Monoclinic Tl3AlGa2Se5Te from first principles

This crystal was modelled from In3Ga3Se5Te (Cm; itself made from InSe by substitution) by replacing In by Tl, then replacing 33.3% of the Ga by Al in an ordered pattern.

How was it computed?
Our DFT code relaxed the cell in r2SCAN+D3(BJ), with our DFT code's soft PAW datasets, plane waves to 500 eV, Gaussian smearing of 0.02 eV. That geometry also served for the hybrid HSE06@PBE (GPAW). A copy was also relaxed with PBE+D3(BJ) (our DFT code).

Computing times, on virtual CPUs of a shared Intel Xeon (Granite Rapids) server
Method | k-points | One run
r2SCAN+D3(BJ) (our DFT code) | 6×3×6 | 3 min on 4 CPUs
r2SCAN+D3(BJ) (VASP) | 6×3×6 | not given
PBE+D3(BJ) (our DFT code) | 6×3×6 | 3.2 min on 2 CPUs
r2SCAN+D4 (our DFT code) | 6×3×6 | 3.3 min on 2 CPUs
HSE06@PBE (GPAW) | 4×2×4 | not given
One run is the wall time to compute the 12-atom cell from scratch, at fixed geometry with those k-points, plus any analysis of its bands, orbitals and charges, which differs between methods.

Spin-orbit coupling is left out of the properties listed below, though the crystal holds Te and Tl.

Where are the atoms?
The crystal is monoclinic (Cm). Its primitive cell in extended XYZ format, in Å:
12
Lattice="0 3.9593 0 -4.341 0 8.5289 10.147 -1.9796 0.0594" pbc="T T T"
Al -4.202 0 8.367
Ga 1.232 0 7.45
Ga 1.961 1.98 2.764
Se 1.505 1.98 0.328
Se 7.462 0 3.253
Se 5.494 1.98 6.126
Se 5.562 1.98 0.347
Se -0.726 0 6.107
Tl 8.169 1.98 1.518
Tl 3.537 0 6.096
Tl -0.196 1.98 4.273
Te 3.615 0 3.085

What does the calculation predict?
Property | Method and value
Band gap (eV) | r2SCAN+D3(BJ) gives 0.67, HSE06@PBE gives 0.86, PBE+D3(BJ) gives 0.11
Formation energy (eV/atom) | r2SCAN+D3(BJ) gives −0.476, PBE+D3(BJ) gives −0.347
Volume per atom (Å³) | r2SCAN+D3(BJ) gives 28.64, PBE+D3(BJ) gives 28.36
Bulk modulus (GPa) | PBE+D3(BJ) gives 27

In r2SCAN+D3(BJ) the gap is direct; the valence edge is mainly Se p.

What is known of its stability?
At 0 K, PBE+D3(BJ) finds no imaginary vibration at the zone centre. Its r2SCAN+D3(BJ) energy of mixing from Tl3Ga3Se5Te and Tl3Al3Se5Te in the Cm structure is −3 meV/atom.